Relaxed structures: TiNi4Cu

In TiNi4Cu, one Cu atom in 4 was replaced by Fe or Ag. All runs used one cell of 24 atoms, in which the atoms and the lattice relaxed.

TiNi4Cu (F-43m), relaxed in HSE06:
{"group": "F-43m", "cell": {"a": 6.532}, "sites": [["Cu", "4d", 0.25, 0.25, 0.75], ["Ni", "16e", 0.1245, 0.1245, 0.3755], ["Ti", "4a", 0, 0, 0]]}

Fe substituting for Cu in TiNi4Cu (F-43m), 1 in 4, spin-polarized, relaxed in r2SCAN:
{"group": "P-43m", "cell": {"a": 6.54}, "sites": [["Cu", "3d", 0, 0, 0.5], ["Fe", "1b", 0.5, 0.5, 0.5], ["Ni", "4e", 0.126, 0.126, 0.126], ["Ni", "12i", 0.1268, 0.3752, 0.3752], ["Ti", "4e", 0.2472, 0.2472, 0.7528]]}

Fe substituting for Cu in TiNi4Cu (F-43m), 1 in 4, spin-polarized, relaxed in PBEsol:
{"group": "P-43m", "cell": {"a": 6.511}, "sites": [["Cu", "3d", 0, 0, 0.5], ["Fe", "1b", 0.5, 0.5, 0.5], ["Ni", "4e", 0.1257, 0.1257, 0.1257], ["Ni", "12i", 0.1266, 0.3752, 0.3752], ["Ti", "4e", 0.2492, 0.2492, 0.7508]]}

Fe substituting for Cu in TiNi4Cu (F-43m), 1 in 4, spin-polarized, relaxed in HSE06 (doubtful):
{"group": "P-43m", "cell": {"a": 6.579}, "sites": [["Cu", "3d", 0, 0, 0.5], ["Fe", "1b", 0.5, 0.5, 0.5], ["Ni", "4e", 0.1264, 0.1264, 0.1264], ["Ni", "12i", 0.1282, 0.3757, 0.3757], ["Ti", "4e", 0.243, 0.243, 0.757]]}

Ag substituting for Cu in TiNi4Cu (F-43m), 1 in 4, relaxed in r2SCAN:
{"group": "P-43m", "cell": {"a": 6.558}, "sites": [["Ag", "1b", 0.5, 0.5, 0.5], ["Cu", "3d", 0, 0, 0.5], ["Ni", "4e", 0.1252, 0.1252, 0.1252], ["Ni", "12i", 0.1224, 0.3729, 0.3729], ["Ti", "4e", 0.2461, 0.2461, 0.7539]]}

Ag substituting for Cu in TiNi4Cu (F-43m), 1 in 4, relaxed in PBEsol:
{"group": "P-43m", "cell": {"a": 6.537}, "sites": [["Ag", "1b", 0.5, 0.5, 0.5], ["Cu", "3d", 0, 0, 0.5], ["Ni", "4e", 0.1251, 0.1251, 0.1251], ["Ni", "12i", 0.1225, 0.373, 0.373], ["Ti", "4e", 0.2464, 0.2464, 0.7536]]}

Ag substituting for Cu in TiNi4Cu (F-43m), 1 in 4, relaxed in HSE06:
{"group": "P-43m", "cell": {"a": 6.562}, "sites": [["Ag", "1b", 0.5, 0.5, 0.5], ["Cu", "3d", 0, 0, 0.5], ["Ni", "4e", 0.1251, 0.1251, 0.1251], ["Ni", "12i", 0.1224, 0.373, 0.373], ["Ti", "4e", 0.2459, 0.2459, 0.7541]]}
